Computed properties of RuCo2NiSi8 (P2/m)

The starting structure is that of NiSi2 (Fm-3m), with 1/2 of the Ni replaced by Co and 1/4 of the Ni replaced by Ru in one ordered arrangement.

The geometry is from PBE (420 eV cutoff) under symmetry constraints. Values from the machine-learned potential SevenNet-l3i5 follow a separate relaxation.

Computing times, on virtual CPUs of a shared Intel Xeon (Granite Rapids) server
Method | k-points | One run
PBE | 5×8×5 | 2 min on 1 CPU
r2SCAN | 5×8×5 | 3.7 min on 1 CPU
SevenNet-l3i5 | n/a | under 1 s on 1 CPU
One run is the wall time to compute the 12-atom cell from scratch, at fixed geometry with those k-points, plus any analysis of its bands, orbitals and charges, which differs between methods.

A machine-learned potential finds that this structure, once disturbed, distorts and gains at least 8 meV per atom. The density of states is a broadened average over interpolated bands, and can be 20% or more from the value at the Fermi level itself. The properties listed below are for a state with no moment on Co or Ni.

The crystal is monoclinic (P2/m). Its primitive cell in extended XYZ format, in Å:
12
Lattice="0 -2.2856 6.2995 3.8314 0 0 0 6.7148 -0.0004" pbc="T T T"
Si 1.916 -1.157 5.546
Si 1.916 1.019 4.013
Si 0 2.196 5.595
Si 0 4.496 3.979
Si 0 -0.067 2.32
Si 0 2.233 0.704
Si 1.916 3.41 2.286
Si 1.916 5.586 0.753
Co 0 0 0
Co 1.916 3.357 0
Ni 1.916 -1.143 3.15
Ru 0 2.215 3.15

Formation energy (eV/atom): PBE gives −0.397, SevenNet-l3i5 gives −0.439
Volume per atom (Å³): PBE gives 13.51, SevenNet-l3i5 gives 13.45
Bulk modulus (GPa): SevenNet-l3i5 gives 162
Density of states within 0.4 eV of E_F (states/eV per atom): PBE gives 0.36
Highest phonon at Γ (cm⁻¹): PBE gives 381, SevenNet-l3i5 gives 374

It has no band gap in PBE. The tight-binding model GFN1-xTB disagrees on the volume per atom, giving 14.55 Å³.

At 0 K, PBE finds no imaginary vibration at the zone centre.